Relaxed structures: HfNbCN

In HfNbCN, every Nb atom was replaced by Zr or Ta. Each began in the structure of HfNbCN, and the atoms and the lattice relaxed within its symmetry.

HfNbCN (P3m1), relaxed in PW91 (GPAW):
{"group": "P3m1", "cell": {"a": 3.127, "c": 5.443}, "sites": [["C", "1a", 0, 0, 0.4916], ["Hf", "1c", "2/3", "1/3", 0.7444], ["N", "1a", 0, 0, 0.007], ["Nb", "1b", "1/3", "2/3", 0.257]]}

HfZrCN (P3m1), relaxed in PBEsol (our DFT code):
{"group": "P3m1", "cell": {"a": 3.189, "c": 5.485}, "sites": [["C", "1a", 0, 0, 0.5024], ["Hf", "1c", "2/3", "1/3", 0.747], ["N", "1a", 0, 0, 0.9966], ["Zr", "1b", "1/3", "2/3", 0.254]]}

HfZrCN (P3m1), relaxed in PW91 (GPAW):
{"group": "P3m1", "cell": {"a": 3.216, "c": 5.535}, "sites": [["C", "1a", 0, 0, 0.5014], ["Hf", "1c", "2/3", "1/3", 0.7463], ["N", "1a", 0, 0, 0.9973], ["Zr", "1b", "1/3", "2/3", 0.2549]]}

HfTaCN (P3m1), relaxed in PBEsol (our DFT code):
{"group": "P3m1", "cell": {"a": 3.096, "c": 5.394}, "sites": [["C", "1a", 0, 0, 0.4918], ["Hf", "1c", "2/3", "1/3", 0.7436], ["N", "1a", 0, 0, 0.0078], ["Ta", "1b", "1/3", "2/3", 0.2568]]}

HfTaCN (P3m1), relaxed in PW91 (GPAW):
{"group": "P3m1", "cell": {"a": 3.124, "c": 5.455}, "sites": [["C", "1a", 0, 0, 0.4914], ["Hf", "1c", "2/3", "1/3", 0.7432], ["N", "1a", 0, 0, 0.0078], ["Ta", "1b", "1/3", "2/3", 0.2577]]}

HfZrCN (P3m1), held on the lattice of HfNbCN, relaxed in PBEsol (our DFT code):
{"group": "P3m1", "cell": {"a": 3.103, "c": 5.388}, "sites": [["C", "1a", 0, 0, 0.5023], ["Hf", "1c", "2/3", "1/3", 0.7479], ["N", "1a", 0, 0, 0.9967], ["Zr", "1b", "1/3", "2/3", 0.253]]}

HfZrCN (P3m1), held on the lattice of HfNbCN, relaxed in PW91 (GPAW):
{"group": "P3m1", "cell": {"a": 3.127, "c": 5.443}, "sites": [["C", "1a", 0, 0, 0.5012], ["Hf", "1c", "2/3", "1/3", 0.7472], ["N", "1a", 0, 0, 0.9978], ["Zr", "1b", "1/3", "2/3", 0.2538]]}

HfZrCN (P3m1), held on the lattice of HfNbCN, relaxed in r2SCAN (our DFT code):
{"group": "P3m1", "cell": {"a": 3.12, "c": 5.436}, "sites": [["C", "1a", 0, 0, 0.5027], ["Hf", "1c", "2/3", "1/3", 0.7469], ["N", "1a", 0, 0, 0.9964], ["Zr", "1b", "1/3", "2/3", 0.2541]]}
